Relaxed structures: Zr3Rh2NiGa3

Films of Zr3Rh2NiGa3 with (10-10) faces were cut to different thicknesses. Each has the bulk's composition, and bare surfaces. Indices refer to the conventional cell of the ordered crystal (P-62m). The in-plane lattice was held at the bulk's, and all atoms relaxed.

Zr3Rh2NiGa3 (P-62m), relaxed in PBEsol (VASP):
{"group": "P-62m", "cell": {"a": 7.111, "c": 3.314}, "sites": [["Ga", "3g", 0, 0.2585, 0.5], ["Ni", "1a", 0, 0, 0], ["Rh", "2d", "1/3", "2/3", 0.5], ["Zr", "3f", 0, 0.6053, 0]]}

The (10-10) surface of Zr3Rh2NiGa3 (P-62m), 6.2 Å film, relaxed in r2SCAN (VASP):
9
Lattice="7.1497 0 0 0 3.3459 0 0 0 17.857" pbc="T T F"
Zr 2.155 0 6.67
Rh 0.068 1.673 6.956
Ga 4.521 1.673 7.244
Ni 3.487 0 8.928
Zr 6.356 0 8.928
Ga 1.692 1.673 8.928
Ga 4.521 1.673 10.613
Rh 0.068 1.673 10.901
Zr 2.155 0 11.187

The (10-10) surface of Zr3Rh2NiGa3 (P-62m), 6.2 Å film, relaxed in PBEsol (VASP):
9
Lattice="7.11 0 0 0 3.3154 0 0 0 17.857" pbc="T T F"
Zr 2.118 0 6.679
Rh 0.052 1.658 6.966
Ga 4.504 1.658 7.249
Ni 3.49 0 8.928
Zr 6.349 0 8.928
Ga 1.698 1.658 8.928
Ga 4.504 1.658 10.608
Rh 0.052 1.658 10.891
Zr 2.118 0 11.178

The (10-10) surface of Zr3Rh2NiGa3 (P-62m), 12.3 Å film, relaxed in r2SCAN (VASP):
18
Lattice="7.1497 0 0 0 3.3459 0 0 0 24.015" pbc="T T F"
Zr 2.194 0 6.705
Rh 0.097 1.673 6.914
Ga 4.537 1.673 7.17
Zr 6.373 0 8.84
Ni 3.542 0 8.924
Ga 1.716 1.673 8.985
Ga 4.468 1.673 10.507
Rh 7.115 1.673 10.937
Zr 2.13 0 11.397
Zr 5.705 0 12.618
Rh 3.54 1.673 13.078
Ga 0.893 1.673 13.508
Ga 5.291 1.673 15.03
Ni 7.117 0 15.091
Zr 2.798 0 15.175
Ga 0.962 1.673 16.845
Rh 3.672 1.673 17.101
Zr 5.769 0 17.31

The (10-10) surface of Zr3Rh2NiGa3 (P-62m), 12.3 Å film, relaxed in PBEsol (VASP):
18
Lattice="7.11 0 0 0 3.3154 0 0 0 24.015" pbc="T T F"
Zr 2.159 0 6.732
Rh 0.076 1.658 6.948
Ga 4.516 1.658 7.184
Ni 3.533 0 8.939
Zr 6.346 0 8.865
Ga 1.706 1.658 8.998
Ga 4.453 1.658 10.523
Rh 7.082 1.658 10.951
Zr 2.124 0 11.393
Zr 5.679 0 12.622
Rh 3.527 1.658 13.064
Ga 0.898 1.658 13.492
Ga 5.261 1.658 15.017
Ni 7.088 0 15.076
Zr 2.791 0 15.15
Ga 0.961 1.658 16.831
Rh 3.631 1.658 17.067
Zr 5.714 0 17.283

The (10-10) surface of Zr3Rh2NiGa3 (P-62m), 18.5 Å film, relaxed in r2SCAN (VASP):
27
Lattice="7.1497 0 0 0 3.3459 0 0 0 30.1731" pbc="T T F"
Zr 2.201 0 6.681
Rh 0.106 1.673 6.891
Ga 4.545 1.673 7.15
Zr 6.385 0 8.822
Ni 3.546 0 8.906
Ga 1.719 1.673 8.959
Ga 4.494 1.673 10.48
Rh 7.13 1.673 10.923
Zr 2.148 0 11.365
Zr 5.711 0 12.625
Rh 3.552 1.673 13.025
Ga 0.884 1.673 13.487
Zr 2.809 0 15.087
Ni 7.141 0 15.087
Ga 5.306 1.673 15.087
Ga 0.884 1.673 16.686
Rh 3.552 1.673 17.148
Zr 5.711 0 17.548
Zr 2.148 0 18.808
Rh 7.13 1.673 19.25
Ga 4.494 1.673 19.693
Ga 1.719 1.673 21.214
Ni 3.546 0 21.267
Zr 6.385 0 21.351
Ga 4.545 1.673 23.023
Rh 0.106 1.673 23.283
Zr 2.201 0 23.492

The (10-10) surface of Zr3Rh2NiGa3 (P-62m), 18.5 Å film, relaxed in PBEsol (VASP):
27
Lattice="7.11 0 0 0 3.3154 0 0 0 30.1731" pbc="T T F"
Zr 2.166 0 6.733
Rh 0.084 1.658 6.946
Ga 4.524 1.658 7.186
Ni 3.534 0 8.943
Zr 6.355 0 8.87
Ga 1.705 1.658 8.996
Ga 4.476 1.658 10.518
Rh 7.093 1.658 10.959
Zr 2.143 0 11.383
Zr 5.685 0 12.647
Rh 3.536 1.658 13.038
Ga 0.889 1.658 13.489
Zr 2.791 0 15.087
Ni 7.103 0 15.087
Ga 5.267 1.658 15.087
Ga 0.889 1.658 16.684
Rh 3.536 1.658 17.135
Zr 5.685 0 17.526
Zr 2.143 0 18.79
Rh 7.093 1.658 19.215
Ga 4.476 1.658 19.655
Ni 3.534 0 21.23
Ga 1.705 1.658 21.177
Zr 6.355 0 21.304
Ga 4.524 1.658 22.987
Rh 0.084 1.658 23.227
Zr 2.166 0 23.44
